Relaxed structures: MnSnO3

Biaxial strain was applied to MnSnO3 in the (0001) plane. Positive strain is tensile. The atoms and the rest of the lattice relaxed, so that the only stress is the imposed one.

MnSnO3 (R-3), -0.75% biaxial strain in the (0001) plane, spin-polarized, relaxed in r2SCAN (VASP):
{"group": "R-3", "cell": {"a": 5.329, "c": 14.609}, "sites": [["Mn", "6c", 0, 0, 0.3607], ["O", "18f", 0.0146, 0.3084, 0.7537], ["Sn", "6c", 0, 0, 0.1513]]}

MnSnO3 (R-3), -0.75% biaxial strain in the (0001) plane, spin-polarized, relaxed in PBE (VASP):
{"group": "R-3", "cell": {"a": 5.379, "c": 14.765}, "sites": [["Mn", "6c", 0, 0, 0.3611], ["O", "18f", 0.012, 0.7041, 0.7532], ["Sn", "6c", 0, 0, 0.1511]]}

MnSnO3 (R-3), -1.5% biaxial strain in the (0001) plane, spin-polarized, relaxed in r2SCAN (VASP):
{"group": "R-3", "cell": {"a": 5.289, "c": 14.723}, "sites": [["Mn", "6c", 0, 0, 0.3598], ["O", "18f", 0.014, 0.3084, 0.7538], ["Sn", "6c", 0, 0, 0.1516]]}

MnSnO3 (R-3), -2.25% biaxial strain in the (0001) plane, spin-polarized, relaxed in r2SCAN (VASP):
{"group": "R-3", "cell": {"a": 5.248, "c": 14.836}, "sites": [["Mn", "6c", 0, 0, 0.3588], ["O", "18f", 0.0131, 0.7046, 0.7539], ["Sn", "6c", 0, 0, 0.1519]]}

MnSnO3 (R-3), -2.25% biaxial strain in the (0001) plane, spin-polarized, relaxed in PBE (VASP):
{"group": "R-3", "cell": {"a": 5.297, "c": 14.991}, "sites": [["Mn", "6c", 0, 0, 0.3587], ["O", "18f", 0.0104, 0.7026, 0.7534], ["Sn", "6c", 0, 0, 0.1515]]}

MnSnO3 (R-3), -2.25% biaxial strain in the (0001) plane, other dimensions held, spin-polarized, relaxed in r2SCAN (VASP):
{"group": "R-3", "cell": {"a": 5.248, "c": 14.499}, "sites": [["Mn", "6c", 0, 0, 0.3597], ["O", "18f", 0.0131, 0.7055, 0.7531], ["Sn", "6c", 0, 0, 0.1508]]}

MnSnO3 (R-3), -2.25% biaxial strain in the (0001) plane, other dimensions held, spin-polarized, relaxed in PBE (VASP):
{"group": "R-3", "cell": {"a": 5.297, "c": 14.652}, "sites": [["Mn", "6c", 0, 0, 0.3597], ["O", "18f", 0.0105, 0.7034, 0.7526], ["Sn", "6c", 0, 0, 0.1505]]}
